Relaxed structures: HgTe

In HgTe, every Hg atom was replaced by Mg, Zn or Cd. Each began in the structure of HgTe, and the atoms and the lattice relaxed within its symmetry.

CdTe (F-43m), held on the lattice of HgTe, relaxed in PBE (Quantum ESPRESSO):
{"group": "F-43m", "cell": {"a": 6.666}, "sites": [["Cd", "4a", 0, 0, 0], ["Te", "4c", 0.25, 0.25, 0.25]]}
